Relaxed structures: PdIn

In PdIn, a fraction x of the Pd atoms was replaced by La. Every composition used one cell of 4 atoms with 2 of these sites, and the atoms and the lattice relaxed.

PdIn (Pm-3m), relaxed in MS1 (VASP):
{"group": "Pm-3m", "cell": {"a": 3.258}, "sites": [["In", "1b", 0.5, 0.5, 0.5], ["Pd", "1a", 0, 0, 0]]}

LaPdIn2 (Fm-3m), unstable to distortion according to a learned potential, relaxed in PBEsol (VASP):
{"group": "Fm-3m", "cell": {"a": 7.126}, "sites": [["In", "8c", 0.25, 0.25, 0.25], ["La", "4a", 0, 0, 0], ["Pd", "4b", 0, 0, 0.5]]}

LaPdIn2 (Fm-3m), unstable to distortion according to a learned potential, relaxed in LDA (Quantum ESPRESSO):
{"group": "Fm-3m", "cell": {"a": 7.045}, "sites": [["In", "8c", 0.25, 0.25, 0.25], ["La", "4a", 0, 0, 0], ["Pd", "4b", 0, 0, 0.5]]}

LaPdIn2 (Fm-3m), unstable to distortion according to a learned potential, relaxed in MS1 (VASP):
{"group": "Fm-3m", "cell": {"a": 7.18}, "sites": [["In", "8c", 0.25, 0.25, 0.25], ["La", "4a", 0, 0, 0], ["Pd", "4b", 0, 0, 0.5]]}

LaIn (Pm-3m), relaxed in MS1 (VASP):
{"group": "Pm-3m", "cell": {"a": 3.938}, "sites": [["In", "1b", 0.5, 0.5, 0.5], ["La", "1a", 0, 0, 0]]}
